Monoclinic HfZrSi4N8 from first principles

This crystal was modelled from GeSi2N4 (Pm; itself made from Si3N4 by substitution) by replacing 50% of the Ge by Hf in an ordered pattern, then replacing Ge by Zr.

The DFT code relaxed the cell in PBEsol, with the DFT code's soft PAW datasets, plane waves to 420 eV, Gaussian smearing of 0.02 eV. That geometry also served for the hybrid HSE06. A copy was also relaxed with the machine-learned potential PET-OMAD-S.

Computing times, on virtual CPUs of a shared Intel Xeon (Granite Rapids) server
Method | k-points | One run
PBEsol | 4×8×4 | 2.2 min on 1 CPU
r2SCAN+rVV10 | 4×8×4 | 97 s on 1 CPU
HSE06 | 2×4×2 | 2.9 min on 1 CPU
PET-OMAD-S | n/a | under 1 s on 1 CPU
One run is the wall time to compute the 14-atom cell from scratch, at fixed geometry with those k-points, plus any analysis of its bands, orbitals and charges, which differs between methods.

A machine-learned potential finds that this structure, once disturbed, distorts and gains at least 23 meV per atom.

Property | Method and value
Band gap (eV) | PBEsol gives 2.22, HSE06 gives 3.37
Formation energy (eV/atom) | PBEsol gives −1.150, PET-OMAD-S gives −1.196
Volume per atom (Å³) | PBEsol gives 12.23, PET-OMAD-S gives 12.24
Harmonic-mean electron mass (m_e) | PBEsol gives 0.745

In PBEsol the gap is nearly direct; the valence edge is mainly N p.

At 0 K, PET-OMAD-S finds it unstable against strain.

data_HfZrSi4N8
_symmetry_space_group_name_H-M 'Pm'
_symmetry_Int_Tables_number 6
_cell_length_a 7.784
_cell_length_b 3.058
_cell_length_c 7.902
_cell_angle_alpha 90
_cell_angle_beta 114.45
_cell_angle_gamma 90
loop_
_atom_site_label
_atom_site_fract_x
_atom_site_fract_y
_atom_site_fract_z
N1 0.3323 0 0.6782
N2 0.6372 0.5 0.3086
N3 0.6922 0 0.9781
N4 0.6332 0.5 0.6693
N5 0.0538 0.5 0.3825
N6 0.0046 0 0.7116
N7 0.3027 0.5 0.9826
N8 0.3188 0 0.3003
Si1 0.5728 0 0.7393
Si2 0.2442 0 0.8492
Si3 0.1892 0 0.4393
Si4 0.3949 0.5 0.2301
Hf1 0.8435 0.5 0.5803
Zr1 0.7806 0.5 0.1506